Computed properties of LiBeSb (P63/mmc)

The starting structure is that of NaBeSb (P6_3/mmc), with Na replaced by Li.

How was it computed?
We optimised the atoms and lattice with plane-wave PBE in VASP, keeping the symmetry. We then ran G0W0@PBE (ABINIT) on the result. For comparison we relaxed it with the machine-learned potential PET-MAD-S 1.6.

Computing times, on virtual CPUs of a shared server
Method | k-points | One run
PBE (VASP) | 8×8×3 | not given
r2SCAN+D3(BJ) (GPAW) | 8×8×3 | 71 s on 2 CPUs
HSE06@PBE (GPAW) | 4×4×2 | 27 s on 2 CPUs
G0W0@PBE (ABINIT) | 4×4×2 | not given
PET-MAD-S 1.6 | n/a | under 1 s on 1 CPU
One run is the wall time to compute the 6-atom cell from scratch, at fixed geometry with those k-points, plus any analysis of its bands, orbitals and charges, which differs between methods.

A machine-learned potential finds that this structure, once disturbed, distorts and gains at least 78 meV per atom. The G0W0@PBE k-mesh misses a band edge, which was reached by a step of 0.26 eV along the PBE bands.

What does the calculation predict?
Band gap (eV): PBE gives 0.95, G0W0@PBE gives 1.47
Formation energy (eV/atom): PBE gives −0.173, PET-MAD-S 1.6 gives −0.264
Volume per atom (Å³): PBE gives 19.62, PET-MAD-S 1.6 gives 19.71
Bulk modulus (GPa): PBE gives 38, PET-MAD-S 1.6 gives 41
Harmonic-mean hole mass (m_e): PBE gives 0.32

In PBE the gap is indirect; the valence edge is mainly Sb p and Be p; the conduction edge is mainly Be p.

What has been measured?
A sample of this composition has been made, with a cell that fits P63mc (quoted by Bennett et al., 2012).

What is known of its stability?
At 0 K, PBE finds it unstable, with imaginary vibration at the zone centre (down to 83i cm⁻¹).

Where are the atoms?
{"space_group": "P63/mmc (No. 194)", "abc_angstrom": [4.118, 4.118, 8.017], "angles": [90, 90, 120], "sites": [["Li", "2a", 0, 0, 0], ["Be", "2d", 0.6667, 0.3333, 0.25], ["Sb", "2c", 0.3333, 0.6667, 0.25]]}